Relaxed structures: MgHg6Se5Te2

In MgHg6Se5Te2, every Mg atom was replaced by Be or Cd. Each began in the structure of MgHg6Se5Te2, and the atoms and the lattice relaxed within its symmetry.

MgHg6Se5Te2 (R3m), relaxed in N12 (VASP):
{"group": "R3m", "cell": {"a": 4.437, "c": 75.814}, "sites": [["Hg", "3a", 0, 0, 0.1458], ["Hg", "3a", 0, 0, 0.2857], ["Hg", "3a", 0, 0, 0.4272], ["Hg", "3a", 0, 0, 0.5725], ["Hg", "3a", 0, 0, 0.8593], ["Hg", "3a", 0, 0, 0.9988], ["Mg", "3a", 0, 0, 0.7105], ["Se", "3a", 0, 0, 0.2503], ["Se", "3a", 0, 0, 0.5371], ["Se", "3a", 0, 0, 0.6768], ["Se", "3a", 0, 0, 0.8239], ["Se", "3a", 0, 0, 0.9636], ["Te", "3a", 0, 0, 0.1085], ["Te", "3a", 0, 0, 0.3901]]}

MgHg6Se5Te2 (R3m), relaxed in LDA (CP2K):
{"group": "R3m", "cell": {"a": 4.374, "c": 74.768}, "sites": [["Hg", "3a", 0, 0, 0.1466], ["Hg", "3a", 0, 0, 0.2856], ["Hg", "3a", 0, 0, 0.4275], ["Hg", "3a", 0, 0, 0.5727], ["Hg", "3a", 0, 0, 0.8598], ["Hg", "3a", 0, 0, 0.9983], ["Mg", "3a", 0, 0, 0.7097], ["Se", "3a", 0, 0, 0.2502], ["Se", "3a", 0, 0, 0.5373], ["Se", "3a", 0, 0, 0.6756], ["Se", "3a", 0, 0, 0.8244], ["Se", "3a", 0, 0, 0.963], ["Te", "3a", 0, 0, 0.1091], ["Te", "3a", 0, 0, 0.3903]]}

BeHg6Se5Te2 (R3m), relaxed in PBEsol (our DFT code):
{"group": "R3m", "cell": {"a": 4.316, "c": 74.385}, "sites": [["Be", "3a", 0, 0, 0.2897], ["Hg", "3a", 0, 0, 0.1415], ["Hg", "3a", 0, 0, 0.427], ["Hg", "3a", 0, 0, 0.5768], ["Hg", "3a", 0, 0, 0.7126], ["Hg", "3a", 0, 0, 0.8562], ["Hg", "3a", 0, 0, 0.9982], ["Se", "3a", 0, 0, 0.0335], ["Se", "3a", 0, 0, 0.177], ["Se", "3a", 0, 0, 0.3192], ["Se", "3a", 0, 0, 0.4625], ["Se", "3a", 0, 0, 0.748], ["Te", "3a", 0, 0, 0.614], ["Te", "3a", 0, 0, 0.8938]]}

BeHg6Se5Te2 (R3m), relaxed in HSE06 (our DFT code):
{"group": "R3m", "cell": {"a": 4.348, "c": 74.921}, "sites": [["Be", "3a", 0, 0, 0.2898], ["Hg", "3a", 0, 0, 0.1416], ["Hg", "3a", 0, 0, 0.4271], ["Hg", "3a", 0, 0, 0.5766], ["Hg", "3a", 0, 0, 0.7126], ["Hg", "3a", 0, 0, 0.8563], ["Hg", "3a", 0, 0, 0.9982], ["Se", "3a", 0, 0, 0.0335], ["Se", "3a", 0, 0, 0.1771], ["Se", "3a", 0, 0, 0.3191], ["Se", "3a", 0, 0, 0.4625], ["Se", "3a", 0, 0, 0.748], ["Te", "3a", 0, 0, 0.6138], ["Te", "3a", 0, 0, 0.8938]]}

CdHg6Se5Te2 (R3m), relaxed in PBEsol (our DFT code):
{"group": "R3m", "cell": {"a": 4.411, "c": 75.608}, "sites": [["Cd", "3a", 0, 0, 0.7102], ["Hg", "3a", 0, 0, 0.1465], ["Hg", "3a", 0, 0, 0.2852], ["Hg", "3a", 0, 0, 0.428], ["Hg", "3a", 0, 0, 0.5724], ["Hg", "3a", 0, 0, 0.8596], ["Hg", "3a", 0, 0, 0.9979], ["Se", "3a", 0, 0, 0.25], ["Se", "3a", 0, 0, 0.5372], ["Se", "3a", 0, 0, 0.6755], ["Se", "3a", 0, 0, 0.8243], ["Se", "3a", 0, 0, 0.9628], ["Te", "3a", 0, 0, 0.1093], ["Te", "3a", 0, 0, 0.3912]]}

CdHg6Se5Te2 (R3m), relaxed in N12 (VASP):
{"group": "R3m", "cell": {"a": 4.448, "c": 76.19}, "sites": [["Cd", "3a", 0, 0, 0.2895], ["Hg", "3a", 0, 0, 0.0018], ["Hg", "3a", 0, 0, 0.1406], ["Hg", "3a", 0, 0, 0.4277], ["Hg", "3a", 0, 0, 0.5721], ["Hg", "3a", 0, 0, 0.7147], ["Hg", "3a", 0, 0, 0.8537], ["Se", "3a", 0, 0, 0.037], ["Se", "3a", 0, 0, 0.1759], ["Se", "3a", 0, 0, 0.3241], ["Se", "3a", 0, 0, 0.4629], ["Se", "3a", 0, 0, 0.7499], ["Te", "3a", 0, 0, 0.609], ["Te", "3a", 0, 0, 0.891]]}

CdHg6Se5Te2 (R3m), relaxed in HSE06 (our DFT code):
{"group": "R3m", "cell": {"a": 4.449, "c": 76.125}, "sites": [["Cd", "3a", 0, 0, 0.7105], ["Hg", "3a", 0, 0, 0.1463], ["Hg", "3a", 0, 0, 0.2851], ["Hg", "3a", 0, 0, 0.4282], ["Hg", "3a", 0, 0, 0.5723], ["Hg", "3a", 0, 0, 0.8594], ["Hg", "3a", 0, 0, 0.9979], ["Se", "3a", 0, 0, 0.25], ["Se", "3a", 0, 0, 0.5371], ["Se", "3a", 0, 0, 0.6756], ["Se", "3a", 0, 0, 0.8242], ["Se", "3a", 0, 0, 0.9628], ["Te", "3a", 0, 0, 0.1092], ["Te", "3a", 0, 0, 0.3913]]}

CdHg6Se5Te2 (R3m), relaxed in LDA (CP2K):
{"group": "R3m", "cell": {"a": 4.378, "c": 75.049}, "sites": [["Cd", "3a", 0, 0, 0.71], ["Hg", "3a", 0, 0, 0.1468], ["Hg", "3a", 0, 0, 0.2852], ["Hg", "3a", 0, 0, 0.4279], ["Hg", "3a", 0, 0, 0.5725], ["Hg", "3a", 0, 0, 0.8598], ["Hg", "3a", 0, 0, 0.9978], ["Se", "3a", 0, 0, 0.25], ["Se", "3a", 0, 0, 0.5372], ["Se", "3a", 0, 0, 0.6753], ["Se", "3a", 0, 0, 0.8245], ["Se", "3a", 0, 0, 0.9626], ["Te", "3a", 0, 0, 0.1094], ["Te", "3a", 0, 0, 0.391]]}

CdHg6Se5Te2 (R3m), held on the lattice of MgHg6Se5Te2, relaxed in r2SCAN (our DFT code):
{"group": "R3m", "cell": {"a": 4.442, "c": 75.849}, "sites": [["Cd", "3a", 0, 0, 0.2899], ["Hg", "3a", 0, 0, 0.0022], ["Hg", "3a", 0, 0, 0.1402], ["Hg", "3a", 0, 0, 0.4275], ["Hg", "3a", 0, 0, 0.572], ["Hg", "3a", 0, 0, 0.7148], ["Hg", "3a", 0, 0, 0.8533], ["Se", "3a", 0, 0, 0.0374], ["Se", "3a", 0, 0, 0.1756], ["Se", "3a", 0, 0, 0.3246], ["Se", "3a", 0, 0, 0.4628], ["Se", "3a", 0, 0, 0.7501], ["Te", "3a", 0, 0, 0.6089], ["Te", "3a", 0, 0, 0.8907]]}

CdHg6Se5Te2 (R3m), held on the lattice of MgHg6Se5Te2, relaxed in PBEsol (our DFT code):
{"group": "R3m", "cell": {"a": 4.405, "c": 75.321}, "sites": [["Cd", "3a", 0, 0, 0.2898], ["Hg", "3a", 0, 0, 0.0021], ["Hg", "3a", 0, 0, 0.1403], ["Hg", "3a", 0, 0, 0.4276], ["Hg", "3a", 0, 0, 0.572], ["Hg", "3a", 0, 0, 0.7148], ["Hg", "3a", 0, 0, 0.8534], ["Se", "3a", 0, 0, 0.0373], ["Se", "3a", 0, 0, 0.1757], ["Se", "3a", 0, 0, 0.3245], ["Se", "3a", 0, 0, 0.4629], ["Se", "3a", 0, 0, 0.7501], ["Te", "3a", 0, 0, 0.6089], ["Te", "3a", 0, 0, 0.8907]]}

CdHg6Se5Te2 (R3m), held on the lattice of MgHg6Se5Te2, relaxed in HSE06 (our DFT code):
{"group": "R3m", "cell": {"a": 4.439, "c": 75.741}, "sites": [["Cd", "3a", 0, 0, 0.7105], ["Hg", "3a", 0, 0, 0.1463], ["Hg", "3a", 0, 0, 0.2852], ["Hg", "3a", 0, 0, 0.4283], ["Hg", "3a", 0, 0, 0.5723], ["Hg", "3a", 0, 0, 0.8594], ["Hg", "3a", 0, 0, 0.998], ["Se", "3a", 0, 0, 0.2499], ["Se", "3a", 0, 0, 0.5371], ["Se", "3a", 0, 0, 0.6756], ["Se", "3a", 0, 0, 0.8242], ["Se", "3a", 0, 0, 0.9628], ["Te", "3a", 0, 0, 0.1092], ["Te", "3a", 0, 0, 0.3913]]}
